Relaxed structures: Sn5Ge3Si4

In Sn5Ge3Si4, one Sn atom in 10 (site 5 of 5) was replaced by P, In or Bi. All runs used one cell of 24 atoms, in which the atoms and the lattice relaxed.

Sn5Ge3Si4 (Pm), relaxed in HSE06:
{"group": "Pm", "cell": {"a": 7.328, "b": 4.192, "c": 10.312, "beta": 90.17}, "sites": [["Ge", "1a", 0.3338, 0, 0.8172], ["Ge", "1a", 0.3533, 0, 0.5775], ["Ge", "1b", 0.1836, 0.5, 0.8936], ["Si", "1a", 0.6443, 0, 0.1891], ["Si", "1b", 0.5044, 0.5, 0.4991], ["Si", "1b", 0.5105, 0.5, 0.2661], ["Si", "1b", 0.8118, 0.5, 0.5826], ["Sn", "1a", 0.6465, 0, 0.9387], ["Sn", "1a", 0.9871, 0, 0.2417], ["Sn", "1a", 0.9975, 0, 0.5102], ["Sn", "1b", 0.1916, 0.5, 0.151], ["Sn", "1b", 0.8355, 0.5, 0.8332]]}

Sn5Ge3Si4 (Pm), relaxed in HISS:
{"group": "Pm", "cell": {"a": 7.284, "b": 4.171, "c": 10.255, "beta": 90.15}, "sites": [["Ge", "1a", 0.3333, 0, 0.8176], ["Ge", "1a", 0.3528, 0, 0.5783], ["Ge", "1b", 0.1833, 0.5, 0.8938], ["Si", "1a", 0.6449, 0, 0.1886], ["Si", "1b", 0.5038, 0.5, 0.4995], ["Si", "1b", 0.5104, 0.5, 0.2659], ["Si", "1b", 0.8125, 0.5, 0.5827], ["Sn", "1a", 0.6467, 0, 0.9379], ["Sn", "1a", 0.9876, 0, 0.2416], ["Sn", "1a", 0.9978, 0, 0.5099], ["Sn", "1b", 0.1912, 0.5, 0.1509], ["Sn", "1b", 0.8356, 0.5, 0.8332]]}

P substituting for Sn (site 5 of 5) in Sn5Ge3Si4 (Pm), 1 in 10, relaxed in r2SCAN:
24
Lattice="0 8.3387 0 -7.3249 -4.1694 0.0046 -0.0063 -4.1694 10.179" pbc="T T T"
Sn -2.571 -0.08 0.714
Sn -2.571 4.249 0.714
Ge -5.962 -2.085 1.109
Ge -6.083 2.085 1.101
Sn -1.176 2.085 1.709
P -1.225 6.254 1.694
Ge -4.906 -0.003 1.9
Ge -4.906 4.173 1.9
Si -1.388 -2.085 4.031
Ge -4.735 -4.162 4.346
Ge -4.735 -0.007 4.346
Si -1.395 2.085 4.269
Sn -0.036 -0.027 4.913
Sn -0.036 4.196 4.913
Si -3.586 -2.085 5.067
Si -3.634 2.085 5.1
Si -3.541 -2.085 7.509
Si -3.577 2.085 7.481
Sn -0.11 -0.03 7.686
Sn -0.11 4.199 7.686
Si -2.596 -4.198 8.29
Si -2.596 0.029 8.29
Sn -5.937 -2.085 8.595
Sn -5.906 -6.254 8.653

P substituting for Sn (site 5 of 5) in Sn5Ge3Si4 (Pm), 1 in 10, relaxed in PBEsol:
24
Lattice="0 8.3192 0 -7.2952 -4.1596 0.0065 -0.0089 -4.1596 10.1448" pbc="T T T"
Sn -2.568 -0.08 0.703
Sn -2.568 4.24 0.703
Ge -5.939 -2.08 1.121
Ge -6.072 2.08 1.094
Sn -1.18 2.08 1.703
P -1.221 6.239 1.676
Ge -4.893 0.002 1.905
Ge -4.893 4.157 1.905
Si -1.385 -2.08 4.007
Ge -4.713 -4.152 4.348
Ge -4.713 -0.007 4.348
Si -1.394 2.08 4.259
Sn -0.037 -0.029 4.888
Sn -0.037 4.189 4.888
Si -3.567 -2.08 5.055
Si -3.622 2.08 5.089
Si -3.521 -2.08 7.485
Si -3.553 2.08 7.457
Sn -0.109 -0.042 7.657
Sn -0.109 4.202 7.657
Si -2.588 -4.186 8.256
Si -2.588 0.027 8.256
Sn -5.865 -6.239 8.64
Sn -5.914 -2.08 8.557

P substituting for Sn (site 5 of 5) in Sn5Ge3Si4 (Pm), 1 in 10, relaxed in HSE06:
24
Lattice="0 8.3241 0 -7.3236 -4.1621 0.0042 -0.0058 -4.1621 10.1712" pbc="T T T"
Sn -2.573 -0.083 0.717
Sn -2.573 4.245 0.717
Ge -5.968 -2.081 1.103
Ge -6.086 2.081 1.097
Sn -1.183 2.081 1.707
P -1.225 6.243 1.69
Ge -4.906 -0.003 1.895
Ge -4.906 4.165 1.895
Si -1.388 -2.081 4.025
Ge -4.737 -4.155 4.343
Ge -4.737 -0.007 4.343
Si -1.392 2.081 4.264
Sn -0.037 -0.027 4.908
Sn -0.037 4.189 4.908
Si -3.584 -2.081 5.064
Si -3.63 2.081 5.099
Si -3.541 -2.081 7.506
Si -3.573 2.081 7.48
Sn -0.107 -0.03 7.676
Sn -0.107 4.192 7.676
Si -2.588 -4.19 8.291
Si -2.588 0.028 8.291
Sn -5.903 -6.243 8.643
Sn -5.934 -2.081 8.585

P substituting for Sn (site 5 of 5) in Sn5Ge3Si4 (Pm), 1 in 10, relaxed in HISS:
24
Lattice="0 8.2704 0 -7.2834 -4.1352 0.0011 -0.0014 -4.1352 10.1086" pbc="T T T"
Sn -2.553 -0.081 0.72
Sn -2.553 4.216 0.72
Ge -5.933 -2.068 1.088
Ge -6.047 2.068 1.09
Sn -1.168 2.068 1.696
P -1.212 6.203 1.68
Ge -4.876 -0.005 1.875
Ge -4.876 4.14 1.875
Si -1.374 -2.068 4.003
Si -1.376 2.068 4.236
Ge -4.713 -4.13 4.305
Ge -4.713 -0.006 4.305
Sn -0.031 -0.027 4.881
Sn -0.031 4.162 4.881
Si -3.568 -2.068 5.026
Si -3.61 2.068 5.061
Si -3.555 2.068 7.433
Si -3.528 -2.068 7.462
Sn -0.105 -0.03 7.629
Sn -0.105 4.165 7.629
Si -2.571 -4.163 8.246
Si -2.571 0.027 8.246
Sn -5.908 -2.068 8.535
Sn -5.873 -6.203 8.584

In substituting for Sn (site 5 of 5) in Sn5Ge3Si4 (Pm), 1 in 10, relaxed in r2SCAN:
24
Lattice="0 8.2416 0 -7.3787 -4.1208 -0.0418 0.0586 -4.1208 10.4056" pbc="T T T"
Sn -2.597 -0.088 0.587
Sn -2.597 4.208 0.587
Ge -6.015 -2.06 1.077
Ge -5.997 2.06 1.099
Sn -1.212 2.06 1.717
In -1.113 6.181 1.829
Ge -4.869 0.002 1.871
Ge -4.869 4.119 1.871
Ge -4.752 -4.116 4.347
Ge -4.752 -0.005 4.347
Si -1.377 2.06 4.313
Si -1.394 -2.06 4.369
Sn 0.016 -0.003 5.105
Sn 0.016 4.123 5.105
Si -3.642 -2.06 5.203
Si -3.636 2.06 5.174
Si -3.602 -2.06 7.595
Si -3.592 2.06 7.585
Sn -0.076 0.026 7.88
Sn -0.076 4.095 7.88
Si -2.601 -4.118 8.411
Si -2.601 -0.003 8.411
Sn -5.918 -6.181 8.814
Sn -5.89 -2.06 8.867

In substituting for Sn (site 5 of 5) in Sn5Ge3Si4 (Pm), 1 in 10, relaxed in PBEsol:
24
Lattice="0 8.1892 0 -7.3649 -4.0946 -0.0443 0.0621 -4.0946 10.3898" pbc="T T T"
Sn -2.594 -0.114 0.571
Sn -2.594 4.209 0.571
Ge -6.023 -2.047 1.086
Ge -5.978 2.047 1.111
Sn -1.236 2.047 1.704
In -1.097 6.142 1.843
Ge -4.851 -0.006 1.868
Ge -4.851 4.1 1.868
Ge -4.739 -4.088 4.34
Ge -4.739 -0.006 4.34
Si -1.383 2.047 4.298
Si -1.398 -2.047 4.373
Sn 0.021 0.002 5.089
Sn 0.021 4.093 5.089
Si -3.639 -2.047 5.2
Si -3.63 2.047 5.164
Si -3.589 -2.047 7.582
Si -3.583 2.047 7.563
Sn -0.073 0.03 7.862
Sn -0.073 4.064 7.862
Si -2.594 -4.096 8.388
Si -2.594 0.001 8.388
Sn -5.892 -6.142 8.812
Sn -5.858 -2.047 8.87

In substituting for Sn (site 5 of 5) in Sn5Ge3Si4 (Pm), 1 in 10, relaxed in HSE06:
24
Lattice="0 8.2253 0 -7.3801 -4.1127 -0.0416 0.0583 -4.1127 10.4019" pbc="T T T"
Sn -2.607 -0.09 0.585
Sn -2.607 4.202 0.585
Ge -6.026 -2.056 1.071
Ge -6.002 2.056 1.093
Sn -1.216 2.056 1.72
In -1.111 6.169 1.833
Ge -4.873 0 1.869
Ge -4.873 4.112 1.869
Ge -4.754 -4.107 4.349
Ge -4.754 -0.006 4.349
Si -1.375 2.056 4.314
Si -1.392 -2.056 4.372
Sn 0.017 -0.002 5.104
Sn 0.017 4.115 5.104
Si -3.64 -2.056 5.205
Si -3.634 2.056 5.174
Si -3.599 -2.056 7.597
Si -3.589 2.056 7.585
Sn -0.074 0.026 7.874
Sn -0.074 4.087 7.874
Si -2.594 -4.111 8.408
Si -2.594 -0.002 8.408
Sn -5.915 -6.169 8.807
Sn -5.887 -2.056 8.859

In substituting for Sn (site 5 of 5) in Sn5Ge3Si4 (Pm), 1 in 10, relaxed in HISS:
24
Lattice="0 8.1837 0 -7.3394 -4.0919 -0.0398 0.0558 -4.0919 10.3386" pbc="T T T"
Sn -2.595 -0.079 0.591
Sn -2.595 4.171 0.591
Ge -5.988 -2.046 1.059
Ge -5.97 2.046 1.081
Sn -1.196 2.046 1.715
In -1.104 6.138 1.815
Ge -4.852 0.001 1.857
Ge -4.852 4.091 1.857
Ge -4.733 -4.086 4.319
Si -1.38 -2.046 4.342
Ge -4.733 -0.006 4.319
Si -1.363 2.046 4.292
Sn 0.018 -0.004 5.075
Si -3.619 2.046 5.14
Sn 0.018 4.096 5.075
Si -3.623 -2.046 5.168
Si -3.574 2.046 7.544
Si -3.583 -2.046 7.554
Sn -0.073 0.025 7.827
Sn -0.073 4.067 7.827
Si -2.578 -4.09 8.364
Si -2.578 -0.002 8.364
Sn -5.89 -6.138 8.751
Sn -5.862 -2.046 8.801

Bi substituting for Sn (site 5 of 5) in Sn5Ge3Si4 (Pm), 1 in 10, relaxed in r2SCAN:
24
Lattice="0 8.4685 0 -7.3611 -4.2342 0.0065 -0.009 -4.2342 10.327" pbc="T T T"
Sn -2.68 0.095 0.597
Sn -2.68 4.139 0.597
Ge -5.995 -2.117 1.089
Ge -5.88 2.117 1.077
Sn -1.185 2.117 1.74
Bi -1.21 6.351 1.686
Ge -4.922 -0.026 1.934
Ge -4.922 4.26 1.934
Si -1.403 2.117 4.329
Ge -4.755 -4.235 4.404
Si -1.392 -2.117 4.389
Ge -4.755 0.001 4.404
Sn -0.023 0.014 5.066
Sn -0.023 4.221 5.066
Si -3.657 -2.117 5.172
Si -3.652 2.117 5.177
Si -3.58 -2.117 7.564
Si -3.599 2.117 7.578
Sn -0.111 0.002 7.853
Sn -0.111 4.232 7.853
Si -2.646 -4.236 8.332
Si -2.646 0.002 8.332
Sn -5.933 -2.117 8.738
Sn -5.952 -6.351 8.752

Bi substituting for Sn (site 5 of 5) in Sn5Ge3Si4 (Pm), 1 in 10, relaxed in PBEsol:
24
Lattice="0 8.4471 0 -7.3306 -4.2236 0.0117 -0.0163 -4.2236 10.2895" pbc="T T T"
Sn -2.684 0.108 0.584
Sn -2.684 4.116 0.584
Ge -5.966 -2.112 1.097
Ge -5.863 2.112 1.082
Sn -1.181 2.112 1.736
Bi -1.223 6.335 1.666
Ge -4.908 -0.024 1.943
Ge -4.908 4.248 1.943
Si -1.402 2.112 4.318
Ge -4.735 -4.225 4.405
Si -1.391 -2.112 4.364
Ge -4.735 0.002 4.405
Sn -0.027 0.012 5.045
Sn -0.027 4.212 5.045
Si -3.647 -2.112 5.154
Si -3.642 2.112 5.164
Si -3.564 -2.112 7.534
Si -3.578 2.112 7.551
Sn -0.111 -0.004 7.829
Sn -0.111 4.228 7.829
Si -2.641 -4.224 8.291
Si -2.641 0.001 8.291
Sn -5.914 -6.335 8.732
Sn -5.905 -2.112 8.71

Bi substituting for Sn (site 5 of 5) in Sn5Ge3Si4 (Pm), 1 in 10, relaxed in HSE06:
24
Lattice="0 8.4546 0 -7.3557 -4.2273 0.006 -0.0084 -4.2273 10.3195" pbc="T T T"
Sn -2.678 0.093 0.6
Sn -2.678 4.134 0.6
Ge -5.998 -2.114 1.083
Ge -5.881 2.114 1.069
Sn -1.19 2.114 1.739
Bi -1.211 6.341 1.684
Ge -4.92 -0.027 1.931
Ge -4.92 4.254 1.931
Si -1.398 2.114 4.325
Ge -4.754 -4.228 4.403
Si -1.388 -2.114 4.378
Ge -4.754 0.001 4.403
Sn -0.026 0.013 5.063
Sn -0.026 4.215 5.063
Si -3.651 -2.114 5.169
Si -3.647 2.114 5.176
Si -3.575 -2.114 7.561
Si -3.593 2.114 7.577
Sn -0.107 0.001 7.844
Sn -0.107 4.227 7.844
Si -2.637 -4.229 8.332
Si -2.637 0.002 8.332
Sn -5.945 -6.341 8.743
Sn -5.927 -2.114 8.725

Bi substituting for Sn (site 5 of 5) in Sn5Ge3Si4 (Pm), 1 in 10, relaxed in HISS:
24
Lattice="0 8.3839 0 -7.3283 -4.192 0.0026 -0.0036 -4.192 10.256" pbc="T T T"
Sn -2.664 0.086 0.606
Sn -2.664 4.106 0.606
Ge -5.98 -2.096 1.073
Ge -5.854 2.096 1.061
Sn -1.183 2.096 1.726
Bi -1.193 6.288 1.68
Ge -4.898 -0.028 1.91
Ge -4.898 4.22 1.91
Si -1.391 2.096 4.295
Ge -4.742 -4.192 4.365
Si -1.381 -2.096 4.354
Ge -4.742 0 4.365
Sn -0.022 0.013 5.029
Sn -0.022 4.179 5.029
Si -3.639 -2.096 5.129
Si -3.636 2.096 5.135
Si -3.567 -2.096 7.514
Si -3.589 2.096 7.528
Sn -0.1 0.005 7.791
Sn -0.1 4.187 7.791
Si -2.614 -4.195 8.29
Si -2.614 0.003 8.29
Sn -5.928 -6.288 8.688
Sn -5.903 -2.096 8.676
